Relaxed structures: TiMo3Se4Te4

Biaxial strain was applied to TiMo3Se4Te4 in the (001) plane. Positive strain is tensile. Indices refer to the conventional cell of the ordered crystal (Pm). The atoms and the rest of the lattice relaxed, so that the only stress is the imposed one.

TiMo3Se4Te4 (Pm), -1.2% biaxial strain in the (001) plane, relaxed in rev-vdW-DF2 (VASP):
{"group": "Pm", "cell": {"a": 6.107, "b": 3.396, "c": 13.486, "beta": 98.5}, "sites": [["Mo", "1a", 0.6766, 0, 0.4834], ["Mo", "1b", 0.3237, 0.5, 0.4987], ["Mo", "1b", 0.7494, 0.5, 0.0153], ["Se", "1a", 0.4647, 0, 0.631], ["Se", "1a", 0.6226, 0, 0.1343], ["Se", "1b", 0.1214, 0.5, 0.1348], ["Se", "1b", 0.5359, 0.5, 0.3514], ["Te", "1a", 0.0331, 0, 0.3744], ["Te", "1a", 0.8802, 0, 0.8751], ["Te", "1b", 0.3721, 0.5, 0.8745], ["Te", "1b", 0.9669, 0.5, 0.6073], ["Ti", "1a", 0.2533, 0, 0.0199]]}

TiMo3Se4Te4 (Pm), +1.2% biaxial strain in the (001) plane, relaxed in rev-vdW-DF2 (VASP):
{"group": "Pm", "cell": {"a": 6.255, "b": 3.478, "c": 13.22, "beta": 99.03}, "sites": [["Mo", "1a", 0.6744, 0, 0.4841], ["Mo", "1b", 0.3255, 0.5, 0.5001], ["Mo", "1b", 0.7463, 0.5, 0.0138], ["Se", "1a", 0.465, 0, 0.6331], ["Se", "1a", 0.6261, 0, 0.1337], ["Se", "1b", 0.1209, 0.5, 0.1328], ["Se", "1b", 0.5353, 0.5, 0.3515], ["Te", "1a", 0.033, 0, 0.377], ["Te", "1a", 0.8801, 0, 0.8742], ["Te", "1b", 0.3702, 0.5, 0.8732], ["Te", "1b", 0.966, 0.5, 0.6065], ["Ti", "1a", 0.2573, 0, 0.0199]]}

TiMo3Se4Te4 (Pm), +2.4% biaxial strain in the (001) plane, relaxed in rev-vdW-DF2 (VASP):
{"group": "Pm", "cell": {"a": 6.33, "b": 3.519, "c": 13.064, "beta": 99.29}, "sites": [["Mo", "1a", 0.6738, 0, 0.4852], ["Mo", "1b", 0.3267, 0.5, 0.5014], ["Mo", "1b", 0.7428, 0.5, 0.0122], ["Se", "1a", 0.4653, 0, 0.6348], ["Se", "1a", 0.6281, 0, 0.1334], ["Se", "1b", 0.1199, 0.5, 0.1311], ["Se", "1b", 0.5356, 0.5, 0.3519], ["Te", "1a", 0.0334, 0, 0.3784], ["Te", "1a", 0.8799, 0, 0.8733], ["Te", "1b", 0.3686, 0.5, 0.8718], ["Te", "1b", 0.9658, 0.5, 0.6068], ["Ti", "1a", 0.26, 0, 0.0197]]}

TiMo3Se4Te4 (Pm), +2.4% biaxial strain in the (001) plane, other dimensions held, relaxed in rev-vdW-DF2 (VASP):
{"group": "Pm", "cell": {"a": 6.33, "b": 3.519, "c": 13.363, "beta": 98.98}, "sites": [["Mo", "1a", 0.6731, 0, 0.4838], ["Mo", "1b", 0.3257, 0.5, 0.4999], ["Mo", "1b", 0.7436, 0.5, 0.014], ["Se", "1a", 0.4631, 0, 0.6306], ["Se", "1a", 0.6269, 0, 0.1322], ["Se", "1b", 0.12, 0.5, 0.1295], ["Se", "1b", 0.536, 0.5, 0.3535], ["Te", "1a", 0.0338, 0, 0.3793], ["Te", "1a", 0.8817, 0, 0.8776], ["Te", "1b", 0.3714, 0.5, 0.8753], ["Te", "1b", 0.964, 0.5, 0.6038], ["Ti", "1a", 0.2607, 0, 0.0205]]}
